Relaxed structures from a DFT study of interstitial C in ZnTe (F-43m)

They can include metastable forms and reference structures, such as a clean host or a free molecule. Learned potentials proposed many of the starting structures, and made any amorphous part.

A periodic cell (CTe27Zn27, charge +2), relaxed in r2SCAN+rVV10:
55
Lattice="9.1221 0 -9.1221 0 9.1221 -9.1221 9.1221 9.1221 0" pbc="T T T"
Te 10.448 10.932 -16.922
Te 13.645 13.61 -16.68
Te 16.587 16.381 -16.585
Zn 12.063 9.133 -15.301
Zn 15.223 18.205 -15.219
Te 10.6 7.62 -13.741
Te 7.595 10.616 -13.718
Te 13.682 10.567 -13.684
Te 10.687 13.611 -13.719
Te 13.685 16.717 -13.681
Te 16.682 13.61 -13.65
Zn 6.085 6.091 -12.162
Zn 9.119 9.137 -12.171
Zn 12.168 12.087 -12.166
Zn 9.062 15.039 -12.241
Zn 15.314 9.148 -12.052
Zn 12.145 18.205 -12.146
Te 10.781 16.38 -10.78
Te 10.688 4.762 -10.686
Te 7.574 7.631 -10.668
Te 7.583 13.578 -10.657
Te 13.72 13.61 -10.685
Te 13.746 7.627 -10.602
Te 4.523 10.616 -10.65
Te 10.645 10.605 -10.645
Te 16.908 10.957 -10.455
Zn 6 15.041 -9.177
C 9.113 0.934 -9.132
Zn 9.124 6.215 -9.12
Zn 6.071 9.138 -9.125
Zn 12.176 9.138 -9.117
Zn 9.123 12.113 -9.121
Zn 12.245 15.037 -9.066
Zn 9.118 17.276 -9.127
Zn 6.01 3.228 -8.926
Te 7.557 4.763 -7.555
Te 4.501 7.622 -7.644
Te 10.671 7.634 -7.574
Te 7.598 10.606 -7.599
Te 13.72 10.617 -7.594
Te 10.658 13.578 -7.587
Zn 12.165 6.095 -6.079
Zn 9.126 9.137 -6.07
Zn 6.077 12.088 -6.077
Zn 3.075 3.003 -6.049
Zn 8.93 3.225 -6.01
Zn 5.994 6.233 -5.991
Zn 9.18 15.038 -6.002
Te 4.56 4.564 -4.561
Te 7.641 7.626 -4.499
Te 10.649 10.618 -4.527
Zn 6.047 3.003 -3.073
Zn 0.197 3.228 -3.114
Zn 3.132 6.233 -3.125
Zn 3.11 3.225 -0.192

A periodic cell (CTe27Zn27, charge +4), relaxed in r2SCAN+rVV10:
55
Lattice="9.1221 0 -9.1221 0 9.1221 -9.1221 9.1221 9.1221 0" pbc="T T T"
Te 13.725 13.63 -16.797
Te 10.704 10.623 -16.727
Te 16.707 16.647 -16.706
Zn 15.177 12.179 -15.181
Te 10.665 7.559 -13.689
Te 13.705 10.583 -13.709
Te 16.795 13.625 -13.735
Te 7.646 10.649 -13.603
Te 10.947 13.861 -13.483
Te 13.49 16.417 -13.501
C 12.625 14.744 -12.632
Zn 6.476 6.125 -12.167
Zn 9.182 9.045 -12.176
Zn 12.108 11.783 -12.111
Te 13.472 13.856 -10.96
Te 10.668 4.529 -10.673
Te 13.686 7.561 -10.667
Te 4.598 10.62 -10.662
Te 16.716 10.633 -10.71
Te 7.624 13.651 -10.66
Te 7.65 7.665 -10.559
Te 10.557 10.556 -10.553
Te 10.548 16.805 -10.552
Zn 9.202 6.063 -9.2
Zn 12.192 9.057 -9.174
Zn 6.065 9.168 -9.072
Zn 9.082 12.175 -9.079
Zn 9.027 0.07 -9.038
Zn 2.916 6.222 -9.018
Zn 6.397 2.773 -8.851
Te 10.558 7.674 -7.659
Te 7.627 4.657 -7.602
Te 4.588 7.586 -7.606
Te 13.623 10.64 -7.626
Te 7.569 10.669 -7.57
Te 10.669 13.644 -7.625
Zn 12.165 6.138 -6.48
Zn 6.4 0.31 -6.374
Zn 8.883 2.776 -6.371
Zn 0.071 6.068 -6.088
Zn 3.046 9.064 -6.069
Zn 9.074 9.169 -6.063
Zn 3.047 3.085 -6.041
Zn 6.037 6.095 -6.029
Te 4.567 4.551 -4.559
Te 7.608 7.59 -4.582
Te 10.664 10.617 -4.599
Zn 0.062 3.032 -3.055
Zn 3.051 6.061 -3.05
Zn 6.049 3.085 -3.034
Zn 6.064 9.067 -3.044
Zn 2.899 0.118 -2.895
Zn 9.023 6.215 -2.92
Zn 3.052 3.031 -0.062
Zn 6.084 6.072 -0.065

A periodic cell (CTe27Zn27), relaxed in r2SCAN+rVV10:
55
Lattice="9.1221 0 -9.1221 0 9.1221 -9.1221 9.1221 9.1221 0" pbc="T T T"
Zn 9.144 9.318 -18.006
C 9.691 10.609 -16.662
Te 13.818 13.806 -16.726
Te 16.715 16.755 -16.678
Te 11.607 11.196 -16.326
Zn 12.051 15.092 -15.176
Te 10.432 13.551 -13.794
Te 10.654 7.632 -13.731
Te 16.755 13.683 -13.661
Te 13.573 16.63 -13.676
Te 7.457 10.545 -13.625
Te 13.799 10.636 -13.566
Zn 12.055 12.188 -12.252
Zn 12.153 6.11 -12.189
Zn 9.116 9.124 -12.175
Zn 9.207 15.204 -12.151
Zn 15.176 15.19 -12.173
Te 7.635 7.538 -10.671
Te 4.667 10.564 -10.746
Te 10.623 10.625 -10.656
Te 13.587 13.677 -10.71
Te 10.686 4.539 -10.647
Te 13.68 7.597 -10.648
Te 16.733 10.679 -10.597
Te 7.63 13.701 -10.64
Te 10.579 16.824 -10.537
Zn 15.112 12.196 -9.18
Zn 12.113 15.215 -9.16
Zn 9.144 6.051 -9.108
Zn 6.151 9.096 -9.143
Zn 12.145 9.117 -9.13
Zn 9.12 12.159 -9.124
Te 7.515 4.571 -7.658
Te 4.625 7.527 -7.663
Te 10.637 7.576 -7.602
Te 7.605 10.628 -7.601
Te 13.662 10.624 -7.614
Te 10.636 13.676 -7.604
Zn 8.713 2.687 -6.343
Zn 6.103 6.08 -6.053
Zn 15.083 9.047 -6.053
Zn 9.124 9.111 -6.078
Zn 6.116 12.176 -6.07
Zn 12.164 12.161 -6.089
Zn 9.116 15.209 -6.096
Zn 3.319 8.963 -5.976
Te 4.55 4.564 -4.564
Te 10.645 10.631 -4.566
Te 7.627 7.582 -4.542
Zn 0.017 3.024 -3.028
Zn 6.107 3.098 -3.046
Zn 6.176 9.085 -2.963
Zn 12.113 9.089 -3.026
Zn 3.426 3.211 -0.277
Zn 6.178 6.173 -0.038

A periodic cell (CTe27Zn27, atomic moments summing to 1.2 μB), relaxed in r2SCAN+rVV10:
55
Lattice="9.1221 0 -9.1221 0 9.1221 -9.1221 9.1221 9.1221 0" pbc="T T T"
Te 11.477 10.437 -16.994
Te 13.746 13.737 -16.685
Te 16.645 16.68 -16.656
C 9.489 10.611 -16.592
Te 10.543 13.559 -13.797
Te 10.644 7.639 -13.715
Te 7.53 10.591 -13.652
Te 16.738 13.702 -13.665
Te 13.75 10.672 -13.622
Te 13.588 16.684 -13.644
Zn 12.155 6.119 -12.191
Zn 9.115 9.148 -12.16
Zn 12.101 12.188 -12.198
Zn 9.213 15.199 -12.157
Zn 15.173 15.211 -12.159
Zn 2.998 9.12 -12.082
Te 10.648 4.58 -10.662
Te 7.617 7.579 -10.664
Te 4.692 10.632 -10.725
Te 16.687 10.698 -10.67
Te 13.604 13.704 -10.672
Te 13.681 7.599 -10.644
Te 10.639 10.639 -10.643
Te 7.64 13.699 -10.642
Te 10.537 16.815 -10.533
Zn 15.151 12.217 -9.159
Zn 3.007 6.147 -9.13
Zn 9.127 6.099 -9.112
Zn 6.133 9.111 -9.114
Zn 12.168 9.139 -9.119
Zn 9.136 12.176 -9.114
Zn 8.88 0.203 -8.883
Te 7.587 4.563 -7.652
Te 4.706 7.474 -7.599
Te 10.648 7.602 -7.604
Te 7.626 10.636 -7.591
Te 13.688 10.643 -7.607
Te 10.659 13.686 -7.597
Zn 8.941 2.868 -6.21
Zn 3.065 3.052 -6.08
Zn 12.094 6.045 -6.06
Zn 0.013 6.083 -6.089
Zn 9.143 9.126 -6.062
Zn 6.127 12.17 -6.073
Zn 6.181 6.024 -6.033
Zn 15.116 9.088 -6.028
Zn 3.329 8.945 -5.937
Te 10.668 10.641 -4.551
Te 4.571 4.567 -4.548
Te 7.646 7.589 -4.532
Zn 0.02 3.045 -3.055
Zn 6.149 3.084 -3.066
Zn 6.117 9.1 -3.015
Zn 3.327 3.264 -0.228
Zn 6.106 6.101 -0.022

A periodic cell (CTe27Zn27, charge -2), relaxed in r2SCAN+rVV10:
55
Lattice="9.1221 0 -9.1221 0 9.1221 -9.1221 9.1221 9.1221 0" pbc="T T T"
Zn 15.249 15.217 -18.109
Zn 9.432 9.498 -17.95
C 10.266 11.05 -17.129
Te 13.594 13.663 -16.865
Te 16.827 16.823 -16.739
Te 11.815 10.84 -15.7
Zn 14.959 12.067 -15.262
Zn 6.1 9.116 -15.2
Zn 12.133 15.115 -15.243
Zn 18.187 15.181 -15.228
Te 7.646 10.714 -13.819
Te 10.539 13.602 -13.794
Te 16.588 13.653 -13.8
Te 13.609 16.725 -13.752
Te 10.598 7.467 -13.614
Te 14.004 10.463 -13.34
Zn 9.082 9.171 -12.26
Zn 12.133 12.078 -12.344
Zn 18.133 12.228 -12.226
Zn 15.137 15.207 -12.233
Zn 3.039 9.116 -12.138
Zn 6.104 12.107 -12.133
Zn 9.273 15.168 -12.144
Te 10.514 4.698 -10.765
Te 7.476 7.693 -10.74
Te 10.62 10.621 -10.693
Te 13.583 13.668 -10.746
Te 13.731 7.571 -10.574
Te 4.418 10.715 -10.592
Te 7.605 13.697 -10.641
Te 10.627 16.795 -10.553
Te 16.844 10.701 -10.517
Zn 11.469 2.892 -9.215
Zn 9.014 6.216 -9.213
Zn 15.145 12.224 -9.211
Zn 12.135 15.185 -9.152
Zn 12.146 9.135 -9.139
Zn 5.943 9.169 -9.122
Zn 9.086 12.136 -9.147
Te 7.51 4.663 -7.705
Te 4.624 7.445 -7.597
Te 10.607 7.602 -7.631
Te 7.537 10.621 -7.614
Te 13.683 10.65 -7.629
Te 10.616 13.646 -7.614
Zn 9.103 2.872 -6.745
Zn 9.096 9.133 -6.094
Zn 12.15 12.153 -6.084
Zn 6.135 6.053 -6.01
Zn 3.423 8.685 -5.663
Te 10.602 10.65 -4.554
Te 4.575 4.521 -4.539
Te 7.681 7.551 -4.508
Zn 3.108 6.087 -3.008
Zn 6.38 8.992 -2.755

A periodic cell (CTe27Zn27, charge -1, atomic moments summing to 0.5 μB), relaxed in r2SCAN+rVV10:
55
Lattice="9.1221 0 -9.1221 0 9.1221 -9.1221 9.1221 9.1221 0" pbc="T T T"
Zn 9.118 9.29 -18.004
Te 13.828 13.775 -16.74
Te 16.685 16.728 -16.684
C 9.564 10.548 -16.629
Te 11.53 11.133 -16.361
Zn 9.123 6.117 -15.215
Zn 15.227 12.171 -15.175
Zn 12.075 15.052 -15.205
Zn 15.097 18.166 -15.167
Te 10.677 7.68 -13.765
Te 10.447 13.528 -13.81
Te 16.763 13.693 -13.671
Te 13.565 16.621 -13.684
Te 7.432 10.557 -13.593
Te 13.845 10.62 -13.536
Zn 12.092 12.178 -12.279
Zn 12.131 6.148 -12.196
Zn 9.124 9.132 -12.189
Zn 9.24 15.181 -12.166
Zn 15.177 15.191 -12.176
Zn 12.122 18.206 -12.144
Te 10.692 4.556 -10.655
Te 7.638 7.547 -10.675
Te 4.644 10.574 -10.725
Te 10.636 10.634 -10.661
Te 13.599 13.671 -10.705
Te 13.687 7.601 -10.644
Te 16.764 10.676 -10.608
Te 7.631 13.704 -10.648
Te 10.579 16.816 -10.543
Zn 15.163 12.197 -9.19
Zn 12.131 15.227 -9.162
Zn 9.145 6.052 -9.115
Zn 6.144 9.1 -9.144
Zn 12.157 9.125 -9.126
Zn 9.123 12.166 -9.128
Te 4.635 7.531 -7.653
Te 7.52 4.597 -7.649
Te 10.648 7.572 -7.601
Te 7.612 10.631 -7.6
Te 13.682 10.637 -7.615
Te 10.642 13.685 -7.604
Zn 8.674 2.675 -6.345
Zn 3.054 3.05 -6.091
Zn 6.11 6.095 -6.056
Zn 9.129 9.11 -6.077
Zn 3.33 9.065 -6.034
Te 4.548 4.584 -4.557
Te 10.654 10.636 -4.568
Te 7.643 7.58 -4.529
Zn 0.018 3.038 -3.028
Zn 6.079 3.096 -3.023
Zn 6.2 9.1 -2.939
Zn 3.326 3.145 -0.197
Zn 6.162 6.15 -0.02

A periodic cell (CTe27Zn27, charge +1, atomic moments summing to 0.6 μB), relaxed in r2SCAN+rVV10:
55
Lattice="9.1221 0 -9.1221 0 9.1221 -9.1221 9.1221 9.1221 0" pbc="T T T"
C 9.703 10.598 -16.692
Te 11.68 10.736 -16.691
Te 13.792 13.795 -16.699
Te 16.686 16.727 -16.663
Te 10.521 13.544 -13.82
Te 10.595 7.589 -13.674
Te 7.537 10.57 -13.688
Te 16.712 13.702 -13.654
Te 13.577 16.681 -13.655
Te 13.784 10.665 -13.57
Zn 12.154 6.091 -12.176
Zn 12.072 12.193 -12.199
Zn 9.193 15.188 -12.178
Zn 15.15 15.219 -12.155
Zn 9.092 9.15 -12.135
Te 10.596 4.581 -10.668
Te 4.64 10.627 -10.727
Te 7.638 13.682 -10.659
Te 13.59 13.7 -10.679
Te 7.573 7.591 -10.648
Te 13.675 7.589 -10.643
Te 10.632 10.631 -10.643
Te 16.701 10.687 -10.616
Te 10.551 16.813 -10.545
Zn 15.108 12.204 -9.162
Zn 9.095 6.112 -9.1
Zn 6.105 9.138 -9.103
Zn 12.156 9.13 -9.121
Zn 9.125 12.164 -9.12
Zn 12.093 15.232 -9.14
Zn 9.026 0.169 -8.91
Te 7.558 4.541 -7.66
Te 4.632 7.506 -7.613
Te 10.633 7.597 -7.611
Te 7.609 10.637 -7.591
Te 13.668 10.634 -7.607
Te 10.632 13.676 -7.597
Zn 8.927 2.8 -6.289
Zn 12.073 6.044 -6.064
Zn 9.128 9.119 -6.074
Zn 6.131 12.172 -6.076
Zn 12.161 12.162 -6.088
Zn 9.102 15.181 -6.101
Zn 6.141 6.027 -6.041
Zn 15.094 9.078 -6.043
Zn 3.399 8.793 -5.736
Te 4.551 4.552 -4.559
Te 7.633 7.576 -4.552
Te 10.635 10.643 -4.562
Zn 6.144 3.074 -3.093
Zn 9.104 12.142 -3.063
Zn 6.167 9.06 -2.973
Zn 12.09 9.115 -3.003
Zn 3.449 3.446 -0.386
Zn 6.174 6.146 -0.056

A periodic cell (CTe27Zn27, charge +3, atomic moments summing to 0.5 μB), relaxed in r2SCAN+rVV10:
55
Lattice="9.1221 0 -9.1221 0 9.1221 -9.1221 9.1221 9.1221 0" pbc="T T T"
Te 13.716 13.624 -16.784
Te 10.702 10.61 -16.737
Te 16.728 16.648 -16.729
Zn 15.176 12.161 -15.184
Te 10.66 7.561 -13.684
Te 13.695 10.586 -13.704
Te 16.783 13.62 -13.731
Te 7.638 10.651 -13.598
Te 10.904 13.89 -13.464
Te 13.513 16.456 -13.519
C 12.608 14.789 -12.614
Zn 6.427 6.105 -12.17
Zn 9.186 9.053 -12.166
Zn 12.123 11.849 -12.125
Te 13.469 13.879 -10.923
Te 10.663 4.534 -10.668
Te 13.681 7.562 -10.661
Te 4.583 10.626 -10.658
Te 16.728 10.616 -10.706
Te 7.643 7.662 -10.567
Te 10.572 10.582 -10.566
Te 7.612 13.663 -10.648
Te 10.585 16.783 -10.585
Zn 9.194 6.067 -9.192
Zn 12.181 9.06 -9.176
Zn 9.071 0.034 -9.077
Zn 2.964 6.164 -9.066
Zn 6.056 9.165 -9.076
Zn 9.085 12.183 -9.077
Zn 6.39 2.775 -8.866
Te 7.615 4.663 -7.593
Te 4.569 7.595 -7.605
Te 10.565 7.667 -7.648
Te 13.616 10.642 -7.62
Te 7.575 10.66 -7.577
Te 10.66 13.66 -7.613
Zn 6.399 0.289 -6.376
Zn 8.902 2.785 -6.361
Zn 12.165 6.116 -6.425
Zn 0.057 6.059 -6.079
Zn 3.045 9.066 -6.065
Zn 9.079 9.169 -6.054
Zn 3.028 3.087 -6.04
Zn 6.031 6.122 -6.026
Te 4.568 4.554 -4.561
Te 7.602 7.602 -4.566
Te 10.661 10.628 -4.583
Zn 0.054 3.032 -3.056
Zn 2.972 0.054 -2.971
Zn 6.045 3.087 -3.016
Zn 3.05 6.059 -3.05
Zn 9.058 6.17 -2.955
Zn 6.057 9.072 -3.045
Zn 3.052 3.03 -0.056
Zn 6.073 6.062 -0.051

A periodic cell (CTe27Zn27, charge +1, atomic moments summing to 0.5 μB), relaxed in r2SCAN+rVV10:
55
Lattice="9.1221 0 -9.1221 0 9.1221 -9.1221 9.1221 9.1221 0" pbc="T T T"
Te 16.765 16.635 -16.786
Te 10.674 10.666 -16.689
Te 13.672 13.744 -16.723
Zn 15.147 18.054 -15.26
Zn 8.994 11.992 -15.218
Zn 15.181 12.217 -15.219
Zn 12.023 15.131 -15.059
Te 10.66 7.53 -13.695
Te 7.559 10.412 -13.722
Te 13.615 10.696 -13.728
Te 16.72 13.673 -13.687
Te 13.619 16.641 -13.639
Te 10.467 13.337 -13.489
Zn 9.117 3.052 -12.163
Zn 9.123 9.004 -12.151
C 9.032 14.217 -12.232
Zn 15.094 9.261 -12.134
Zn 15.19 15.156 -12.145
Zn 12.189 11.998 -11.992
Te 7.769 13.33 -10.809
Te 13.752 7.511 -10.683
Te 10.64 4.544 -10.64
Te 7.579 7.53 -10.614
Te 10.705 10.398 -10.576
Te 4.591 10.676 -10.607
Te 16.695 10.68 -10.633
Te 13.657 13.646 -10.613
Te 10.764 16.985 -10.521
Zn 6.218 15.117 -9.247
Zn 9.079 0.116 -9.054
Zn 6.053 3.026 -9.075
Zn 12.173 3.083 -9.102
Zn 9.107 6.024 -9.099
Zn 6.072 9.086 -9.127
Zn 9.276 11.998 -9.095
Zn 12.138 15.196 -9.142
Zn 12.248 8.918 -9.041
Te 7.548 10.693 -7.659
Te 7.592 4.517 -7.557
Te 4.545 7.58 -7.609
Te 13.689 10.552 -7.593
Te 10.664 13.641 -7.632
Te 10.597 7.518 -7.531
Zn 9.152 9.265 -6.179
Zn 3.086 3.03 -6.11
Zn 6.089 6.076 -6.077
Zn 3.031 9.084 -6.074
Zn 9.143 15.153 -6.097
Te 7.412 7.929 -4.748
Te 4.594 4.525 -4.577
Te 10.655 10.685 -4.583
Zn 6.049 2.873 -3.177
Zn 3.109 0.119 -3.077
Zn 3.057 6.028 -3.051
Zn 9.07 7.002 -3.082

A periodic cell (CTe27Zn27, charge -1, atomic moments summing to 0.5 μB), relaxed in r2SCAN+rVV10:
55
Lattice="9.1221 0 -9.1221 0 9.1221 -9.1221 9.1221 9.1221 0" pbc="T T T"
Zn 15.277 15.25 -18.185
Te 10.571 10.561 -16.911
Te 16.885 16.826 -16.914
Te 13.703 13.618 -16.826
Zn 12.212 15.105 -15.253
Zn 18.158 15.286 -15.284
Zn 15.343 18.127 -15.307
Te 10.645 13.609 -13.751
Te 16.689 13.697 -13.765
Te 13.905 16.501 -13.808
Te 10.64 7.6 -13.74
Te 7.62 10.612 -13.733
Te 13.648 10.616 -13.723
Zn 3.418 8.784 -12.179
Zn 9.142 9.114 -12.197
Zn 6.146 12.142 -12.163
Zn 12.166 12.152 -12.17
Zn 9.183 15.17 -12.196
Zn 6.147 5.979 -12.098
Zn 12.111 6.119 -12.131
Zn 15.171 9.198 -12.094
Zn 17.846 12.253 -12.048
Te 10.573 4.589 -10.663
Te 4.617 10.593 -10.672
Te 10.825 16.583 -10.716
Te 7.628 7.585 -10.643
Te 13.686 7.571 -10.632
Te 10.657 10.61 -10.641
Te 13.671 13.642 -10.602
Te 7.648 13.681 -10.641
Te 16.461 10.66 -10.391
Zn 9.139 6.082 -9.099
Zn 6.139 9.133 -9.108
Zn 12.19 9.103 -9.114
Zn 9.166 12.165 -9.116
Zn 3.095 6.039 -9.034
Zn 5.922 3.07 -8.912
Te 7.571 4.602 -7.554
Te 10.683 7.548 -7.597
Te 4.616 7.602 -7.578
Te 7.672 10.622 -7.562
Te 13.617 10.58 -7.462
Te 10.648 13.669 -7.541
Zn 9.13 2.985 -6.192
Zn 2.996 9.155 -6.182
Zn 9.218 9.099 -6.065
Zn 6.053 12.139 -6.11
Zn 3.082 3.117 -5.995
Zn 6.144 6.164 -5.977
Te 11.073 10.305 -4.611
Te 4.606 4.609 -4.486
Te 7.662 7.687 -4.468
C 9.957 10.806 -2.933
Zn 0.771 0.747 -1.206
Zn 2.994 3.031 -0.08

A periodic cell (CTe27Zn27, charge -1, atomic moments summing to 0.5 μB), relaxed in r2SCAN+rVV10:
55
Lattice="9.1221 0 -9.1221 0 9.1221 -9.1221 9.1221 9.1221 0" pbc="T T T"
Te 10.702 10.679 -16.802
Te 13.703 13.695 -16.754
Te 16.72 16.803 -16.675
Zn 12.129 9.159 -15.218
Zn 9.102 12.034 -15.205
Zn 18.226 15.212 -15.218
Zn 6.1 9.188 -15.093
Te 13.666 16.572 -13.81
Te 10.557 7.683 -13.716
Te 13.669 10.649 -13.693
Te 16.735 13.63 -13.717
Te 10.61 13.659 -13.73
Te 7.483 10.815 -13.606
Zn 12.076 6.175 -12.213
Zn 15.193 9.142 -12.161
Zn 8.976 9.194 -12.219
Zn 12.122 12.178 -12.178
Zn 15.208 15.174 -12.2
Zn 12.089 17.994 -12.237
Te 5.041 9.831 -11.096
Te 10.655 4.58 -10.677
Te 7.702 7.449 -10.659
Te 13.671 7.607 -10.657
Te 10.602 10.625 -10.675
Te 13.662 13.671 -10.657
Te 16.717 10.656 -10.646
C 4.419 11.728 -10.569
Te 7.644 13.789 -10.612
Te 10.579 16.673 -10.611
Zn 9.077 12.138 -9.156
Zn 9.122 0.041 -9.102
Zn 6.064 3.062 -9.109
Zn 9.182 6.008 -9.118
Zn 15.231 6.159 -9.072
Zn 12.151 9.145 -9.137
Zn 12.133 15.167 -9.121
Zn 6.16 8.85 -9.028
Te 7.628 4.531 -7.601
Te 4.502 7.537 -7.554
Te 10.634 7.601 -7.615
Te 7.559 10.592 -7.649
Te 13.68 10.631 -7.596
Te 10.596 13.636 -7.604
Zn 12.133 6.003 -6.163
Zn 6.127 6.088 -6.113
Zn 9.136 9.163 -6.093
Zn 12.149 12.143 -6.081
Zn 6.061 12.164 -6.125
Te 4.472 4.691 -4.663
Te 7.603 7.624 -4.578
Te 10.685 10.597 -4.521
Zn 9.13 6.091 -3.092
Zn 0.031 3.05 -3.034
Zn 5.55 3.651 -2.588
Zn 3.132 3.042 -0.108

A periodic cell (CTe27Zn27, charge -2), relaxed in r2SCAN+rVV10:
55
Lattice="9.1221 0 -9.1221 0 9.1221 -9.1221 9.1221 9.1221 0" pbc="T T T"
Te 10.914 10.499 -16.982
Te 13.677 13.749 -16.656
Te 16.761 16.921 -16.645
Zn 9.559 12.152 -15.608
Zn 9.123 6.179 -15.18
Zn 15.212 12.18 -15.17
Te 7.968 10.795 -14.018
Te 10.805 13.646 -13.82
Te 10.583 7.802 -13.7
Te 13.738 10.589 -13.666
Te 16.733 13.737 -13.673
Te 13.741 16.876 -13.669
Zn 8.498 14.003 -12.645
Zn 9.11 3.058 -12.15
Zn 6.11 6.174 -12.163
Zn 9.12 9.359 -12.163
Zn 12.261 12.206 -12.183
Zn 11.956 6.351 -12.065
Zn 12.054 18.202 -12.052
Te 10.511 16.509 -10.829
Te 7.612 7.76 -10.683
Te 4.58 10.603 -10.666
Te 16.72 10.586 -10.686
Te 10.605 4.623 -10.627
Te 10.611 10.841 -10.596
Te 13.709 13.77 -10.648
Te 13.613 7.736 -10.548
Te 7.432 13.829 -10.252
Zn 9.233 18.159 -9.281
Zn 6.125 3.082 -9.199
Zn 9.141 6.249 -9.179
Zn 3.046 6.348 -9.128
Zn 12.139 9.336 -9.061
Zn 5.988 9.1 -9.017
Zn 9.042 12.274 -8.962
Zn 15.13 6.339 -8.894
Te 7.782 4.517 -7.765
Te 10.655 7.701 -7.59
Te 10.642 13.803 -7.576
Te 4.749 7.405 -7.487
Te 7.595 10.596 -7.52
Te 13.674 10.841 -7.535
Zn 3.218 9.042 -6.178
Zn 12.227 6.242 -6.061
Zn 6.114 0.231 -6.038
Zn 2.917 3.154 -5.972
Zn 9.01 8.991 -5.95
Zn 6.596 4.874 -5.481
Te 7.571 7.333 -4.541
Te 10.577 10.598 -4.54
Te 4.197 4.753 -4.402
C 7.228 3.47 -4.197
Zn 6.146 8.975 -3.093
Zn 5.843 3.326 -2.83
Zn 3.171 3.141 -0.106

A periodic cell (CTe27Zn27, charge -2), relaxed in r2SCAN+rVV10:
55
Lattice="9.1221 0 -9.1221 0 9.1221 -9.1221 9.1221 9.1221 0" pbc="T T T"
Zn 18.165 18.144 -18.197
Te 10.611 10.622 -16.771
Te 13.666 13.686 -16.738
Te 16.817 16.616 -16.59
Zn 15.056 12.093 -15.145
Te 10.514 7.409 -13.791
Te 13.658 16.841 -13.801
Te 7.623 10.649 -13.682
Te 13.507 10.558 -13.654
Te 16.588 13.635 -13.673
Te 10.616 13.702 -13.69
Zn 15.167 15.318 -12.283
Zn 9.213 9.121 -12.174
Zn 15.071 9.08 -12.144
Zn 12.04 12.143 -12.087
Zn 9.058 15.161 -12.083
Zn 17.96 12.131 -12.008
Te 10.618 16.949 -10.881
Te 4.557 10.758 -10.753
Te 13.71 13.731 -10.788
Te 10.587 4.532 -10.711
Te 7.588 7.623 -10.698
Te 13.647 7.518 -10.584
Te 16.568 10.547 -10.542
Te 10.542 10.687 -10.497
Te 7.71 13.605 -10.518
Zn 3.221 6.419 -9.516
Zn 6.062 9.208 -9.258
Zn 9.136 6.114 -9.17
Zn 12.171 9.166 -9.164
Zn 12.136 3.071 -9.144
Zn 15.142 12.229 -9.148
Zn 6.225 15.229 -9.114
Te 10.662 14.214 -8.169
Zn 9.783 11.784 -7.788
Te 7.61 4.577 -7.651
Te 4.591 7.69 -7.701
Te 10.597 7.642 -7.597
Te 7.461 10.585 -7.56
Te 13.689 10.699 -7.643
Zn 3.159 3.484 -6.491
Zn 6.051 6.11 -6.171
Zn 15.3 9.169 -6.232
Zn 9.12 3.04 -6.095
Zn 12.142 6.099 -6.105
Zn 2.922 9.007 -6.112
Zn 8.887 8.971 -6.055
C 10.494 12.067 -5.944
Zn 9.854 13.945 -5.649
Te 4.606 4.609 -4.625
Te 7.47 7.495 -4.497
Te 10.23 10.582 -4.492
Zn 3.049 0.229 -3.247
Zn 6.198 3.224 -3.05
Zn 3.043 6.121 -3.11
